Crystal record: Re2N3F3 (C2)

The starting structure is that of ReO3 (P6_322), with O replaced by equal parts of N and F in one ordered arrangement.

How was it computed?
We optimised the atoms and lattice with plane-wave PBEsol in VASP, keeping the symmetry. For comparison we relaxed it with the machine-learned potential PET-MAD-S 1.6.

Computing times, on virtual CPUs of a shared server
Method | k-points | One run
PBEsol (VASP) | 9×9×9 | 2.6 min on 4 CPUs
r2SCAN (VASP) | 9×9×9 | 6.8 min on 4 CPUs
PET-MAD-S 1.6 | n/a | under 1 s on 1 CPU
One run is the wall time to compute the 8-atom cell from scratch, at fixed geometry with those k-points, plus any analysis of its bands, orbitals and charges, which differs between methods.

The density of states is a broadened average over interpolated bands, and can be 20% or more from the value at the Fermi level itself. The orbitals' densities at the program's own Fermi level add up to more than the PBEsol density of states. Two such values in three are over 10% too low, and some by half. The k-mesh alone can make changes of about 3% in the density of states, so its trend here is hardly resolved.

What does the calculation predict?
Formation energy (eV/atom): PBEsol gives −0.844, PET-MAD-S 1.6 gives −0.979
Volume per atom (Å³): PBEsol gives 12.62, PET-MAD-S 1.6 gives 12.67
Bulk modulus (GPa): PET-MAD-S 1.6 gives 88
Density of states at E_F (states/eV per atom): PBEsol gives 0.12

It has no band gap in PBEsol, and the states at the Fermi level are mainly Re d and N p.

What is known of its stability?
At 0 K, PET-MAD-S 1.6 finds no imaginary vibration in a supercell of 64 atoms.

Where are the atoms?
data_Re2N3F3
_symmetry_space_group_name_H-M 'C2'
_symmetry_Int_Tables_number 5
_cell_length_a 8.514
_cell_length_b 5.17
_cell_length_c 4.604
_cell_angle_alpha 90
_cell_angle_beta 94.68
_cell_angle_gamma 90
loop_
_atom_site_label
_atom_site_fract_x
_atom_site_fract_y
_atom_site_fract_z
N1 0.3061 0.6931 0.0095
N2 0 0.384 0.5
F1 0.3254 0.3335 0.5049
F2 0 0.6375 0
Re1 0.1681 0.4627 0.7648